Relaxed structures: WMoS4

In WMoS4, one S atom in 16 (site 3 of 4) was replaced by P, Cl or As. All runs used one cell of 24 atoms, in which the atoms and the lattice relaxed.

P substituting for S (site 3 of 4) in WMoS4 (R3m), 1 in 16, relaxed in PBE+D3(BJ) (VASP):
{"group": "R3m", "cell": {"a": 6.334, "c": 35.227}, "sites": [["Mo", "3a", 0, 0, 0.9988], ["Mo", "9b", 0.1667, 0.3335, 0.3324], ["P", "3a", 0, 0, 0.2878], ["S", "3a", 0, 0, 0.3763], ["S", "3a", 0, 0, 0.7899], ["S", "3a", 0, 0, 0.8788], ["S", "9b", 0.001, 0.5005, 0.2885], ["S", "9b", 0.002, 0.501, 0.879], ["S", "9b", 0.1669, 0.3339, 0.1234], ["S", "9b", 0.1681, 0.3362, 0.7098], ["W", "3a", 0, 0, 0.5014], ["W", "9b", 0.1667, 0.3335, 0.8346]]}

Cl substituting for S (site 3 of 4) in WMoS4 (R3m), 1 in 16, spin-polarized, relaxed in PBE+D3(BJ) (VASP):
{"group": "R3m", "cell": {"a": 6.316, "c": 36.152}, "sites": [["Cl", "3a", 0, 0, 0.2869], ["Mo", "3a", 0, 0, 0.0008], ["Mo", "9b", 0.1697, 0.3395, 0.3341], ["S", "3a", 0, 0, 0.3763], ["S", "3a", 0, 0, 0.7896], ["S", "3a", 0, 0, 0.8767], ["S", "9b", 0.0026, 0.5013, 0.3774], ["S", "9b", 0.1667, 0.3335, 0.21], ["S", "9b", 0.1668, 0.3335, 0.123], ["S", "9b", 0.1668, 0.3336, 0.6241], ["W", "3a", 0, 0, 0.4999], ["W", "9b", 0.0002, 0.5001, 0.4999]]}

As substituting for S (site 3 of 4) in WMoS4 (R3m), 1 in 16, relaxed in PBE+D3(BJ) (VASP):
{"group": "R3m", "cell": {"a": 6.343, "c": 35.395}, "sites": [["As", "3a", 0, 0, 0.2845], ["Mo", "3a", 0, 0, 0.9994], ["Mo", "9b", 0.168, 0.336, 0.3332], ["S", "3a", 0, 0, 0.3761], ["S", "3a", 0, 0, 0.7899], ["S", "3a", 0, 0, 0.8784], ["S", "9b", 0.0007, 0.5003, 0.8784], ["S", "9b", 0.0009, 0.5004, 0.2895], ["S", "9b", 0.1667, 0.3334, 0.1233], ["S", "9b", 0.1681, 0.3362, 0.7103], ["W", "3a", 0, 0, 0.5009], ["W", "9b", 0.1667, 0.3334, 0.8343]]}
